Crystal record: TiRhP (Pnma)

This crystal was modelled from ZrRhP (Pnma) by replacing Zr by Ti.

Method
The geometry is from r2SCAN (our DFT code, 500 eV cutoff) under symmetry constraints. Values from the hybrid HSE06 (our DFT code), PBEsol (our DFT code) and the machine-learned potential PET-OMat-S follow a separate relaxation.

Computing times, on virtual CPUs of a shared AMD EPYC server
Method | k-points | One run
r2SCAN (our DFT code) | 5×8×4 | 53 s on 1 CPU
r2SCAN (VASP) | 5×8×4 | not given
PBEsol (our DFT code) | 5×8×4 | 32 s on 1 CPU
r2SCAN+SOC (our DFT code) | 5×8×4 | 62 s on 2 CPUs
OFR2 (VASP) | 5×8×4 | not given
HSE06 (our DFT code) | 5×8×4 | 86 s on 4 CPUs
HSEsol (our DFT code) | 5×8×4 | 85 s on 4 CPUs
PET-OMat-S | n/a | under 1 s on 1 CPU
One run is the wall time to compute the 12-atom cell from scratch, at fixed geometry with those k-points, plus any analysis of its bands, orbitals and charges, which differs between methods.

The formation energy's elemental references include orthorhombic P. HSE06 tends to make a metal's bands too wide and its moments too large, so a GGA is often nearer to measurement. The density of states is a broadened average over interpolated bands, and can be 20% or more from the value at the Fermi level itself.

Structure
data_TiRhP
_symmetry_space_group_name_H-M 'Pnma'
_symmetry_Int_Tables_number 62
_cell_length_a 6.233
_cell_length_b 3.675
_cell_length_c 7.162
_cell_angle_alpha 90
_cell_angle_beta 90
_cell_angle_gamma 90
loop_
_atom_site_label
_atom_site_fract_x
_atom_site_fract_y
_atom_site_fract_z
P1 0.255 0.25 0.1238
Ti1 0.0285 0.25 0.8243
Rh1 0.1455 0.25 0.4356

Properties
Property | Method and value
Formation energy (eV/atom) | r2SCAN gives −1.257, HSE06 gives −1.390, PBEsol gives −1.264, PET-OMat-S gives −1.145
Volume per atom (Å³) | r2SCAN gives 13.67, HSE06 gives 13.45, PBEsol gives 13.43, PET-OMat-S gives 13.86
Bulk modulus (GPa) | PBEsol gives 228, PET-OMat-S gives 202
Density of states within 0.4 eV of E_F (states/eV per atom) | r2SCAN gives 0.35, HSE06 gives 0.20, PBEsol gives 0.39
Shear modulus (GPa) | PBEsol gives 115, PET-OMat-S gives 89
Debye temperature from elasticity (K) | PBEsol gives 547, PET-OMat-S gives 486
Highest phonon at Γ (cm⁻¹) | PBEsol gives 442, PET-OMat-S gives 407

It has no band gap in r2SCAN, and the states at the Fermi level are mainly Ti d and Rh d. It has none in HSE06 or HSEsol either.

Stability
At 0 K, PBEsol finds no imaginary vibration at the zone centre.